Computed properties of FeRu3Cu2Al6 (I4mm)

This crystal was built from Fe2CuAl3 (P4/mmm) by replacing 75% of the Fe by Ru in an ordered pattern.

We optimised the atoms and lattice with plane-wave r2SCAN, keeping the symmetry. For comparison we relaxed it with the hybrid HSE06, PBEsol and the machine-learned potential PET-OMat-S.

Computing times, on virtual CPUs of a shared AMD EPYC server
Method | k-points | One run
r2SCAN | 8×8×8 | 2.3 min on 1 CPU
PBEsol | 8×8×8 | 93 s on 1 CPU
HSE06 | 8×8×8 | 1.8 min on 12 CPUs
PET-OMat-S | n/a | under 1 s on 1 CPU
One run is the wall time to compute the 12-atom cell from scratch, at fixed geometry with those k-points, plus any analysis of its bands, orbitals and charges, which differs between methods.

The properties listed below are for a state with no moment on Fe. HSE06 tends to make a metal's bands too wide and its moments too large, so a GGA is often nearer to measurement. The density of states is a broadened average over interpolated bands, and can be 20% or more from the value at the Fermi level itself.

Tetragonal, I4mm (No. 107), with a = 4.257 Å, c = 17.113 Å
Al 4b (0, 1/2, 0.2515), 4b (0, 1/2, 0.0872), 4b (0, 1/2, 0.4112)
Ru 2a (0, 0, 0.1643), 2a (0, 0, 0.6634), 2a (0, 0, 0.8372)
Fe 2a (0, 0, 0.3376)
Cu 2a (0, 0, 0.9995), 2a (0, 0, 0.4982)

Formation energy (eV/atom): r2SCAN gives −0.515, HSE06 gives −0.551, PBEsol gives −0.499, PET-OMat-S gives −0.497
Volume per atom (Å³): r2SCAN gives 12.92, HSE06 gives 12.94, PBEsol gives 12.85, PET-OMat-S gives 13.22
Bulk modulus (GPa): PBEsol gives 177, PET-OMat-S gives 158
Density of states within 0.4 eV of E_F (states/eV per atom): r2SCAN gives 0.48, HSE06 gives 0.23, PBEsol gives 0.57
Shear modulus (GPa): PBEsol gives 101, PET-OMat-S gives 89
Debye temperature from elasticity (K): PBEsol gives 537, PET-OMat-S gives 508

It has no band gap in r2SCAN, and the states at the Fermi level are mainly Ru d and Fe d. It has none in HSE06 either.

At 0 K, r2SCAN finds no imaginary vibration at the zone centre. Its r2SCAN energy of mixing from Fe2CuAl3 and Ru2CuAl3 in the P4/mmm structure is +11 meV/atom.